Relaxed structures: SnGe4STe4

In SnGe4STe4, one Te atom in 12 (site 2 of 4) was replaced by Se or Sb. All runs used one cell of 30 atoms, in which the atoms and the lattice relaxed.

SnGe4STe4 (Cm), relaxed in rev-vdW-DF2 (VASP):
{"group": "Cm", "cell": {"a": 7.261, "b": 4.192, "c": 17.954, "beta": 97.75}, "sites": [["Ge", "2a", 0.003, 0, 0.0088], ["Ge", "2a", 0.1023, 0.5, 0.8072], ["Ge", "2a", 0.2017, 0, 0.6052], ["Ge", "2a", 0.301, 0.5, 0.402], ["S", "2a", 0.0996, 0, 0.2988], ["Sn", "2a", 0.4081, 0, 0.2248], ["Te", "2a", 0.1978, 0.5, 0.0937], ["Te", "2a", 0.2972, 0, 0.8922], ["Te", "2a", 0.3968, 0.5, 0.6904], ["Te", "2a", 0.4961, 0, 0.4874]]}

Se substituting for Te (site 2 of 4) in SnGe4STe4 (Cm), 1 in 12, relaxed in rev-vdW-DF2 (VASP):
30
Lattice="-6.2608 -3.6147 -0.0022 6.2611 -3.6153 0.0011 2.0917 1.2076 17.768" pbc="T T T"
Ge -2.087 -3.614 0.124
Ge 2.087 -3.616 0.125
Ge -0.002 -0.001 0.155
Te -4.175 -2.411 1.648
Te 0 -2.41 1.654
Te 4.174 -2.41 1.655
Sn 0.003 -4.818 3.994
Sn -2.084 -1.203 3.995
Sn 2.09 -1.203 3.995
S -2.085 -3.616 5.323
S 2.087 -3.614 5.324
S 0.002 0.001 5.325
Ge -4.173 -2.409 7.178
Ge 0.002 -2.41 7.167
Ge 4.175 -2.408 7.168
Te -0.012 -4.813 8.696
Te -2.074 -1.197 8.694
Te 2.087 -1.22 8.697
Ge 2.091 -3.735 10.807
Ge -2.189 -3.551 10.806
Ge 0.112 0.065 10.813
Se -4.169 -2.407 12.195
Te 0.003 -2.41 12.268
Te 4.176 -2.408 12.269
Ge 0.001 -4.814 14.293
Ge -2.079 -1.2 14.291
Ge 2.093 -1.207 14.294
Te -2.062 -3.623 15.815
Te 2.092 -3.59 15.817
Te -0.017 -0.01 15.816

Sb substituting for Te (site 2 of 4) in SnGe4STe4 (Cm), 1 in 12, relaxed in rev-vdW-DF2 (VASP):
30
Lattice="-6.2578 -3.6129 -0.0063 6.2582 -3.6136 0.0032 2.0997 1.2123 17.6934" pbc="T T T"
Ge -2.089 -3.616 0.13
Ge 2.082 -3.615 0.133
Ge -0.003 -0.002 0.061
Te -4.175 -2.411 1.647
Te 0.002 -2.4 1.652
Te 4.18 -2.412 1.655
Sn -0.001 -4.818 3.943
Sn -2.087 -1.205 3.947
Sn 2.085 -1.206 3.947
S -2.082 -3.614 5.271
S 2.088 -3.61 5.274
S 0.005 0.003 5.275
Ge -4.17 -2.408 7.117
Ge 0.007 -2.405 7.122
Ge 4.179 -2.405 7.125
Te 0.01 -4.814 8.633
Te -2.083 -1.202 8.63
Te 2.094 -1.198 8.636
Ge 2.099 -3.672 10.772
Ge -2.13 -3.573 10.769
Ge 0.064 0.037 10.768
Te 0.013 -2.401 12.239
Te 4.185 -2.402 12.242
Sb -4.161 -2.403 12.301
Ge 0.08 -4.853 14.225
Ge -2.143 -1.237 14.226
Ge 2.095 -1.117 14.229
Te -2.066 -3.608 15.792
Te 2.101 -3.599 15.795
Te 0.011 0.006 15.797
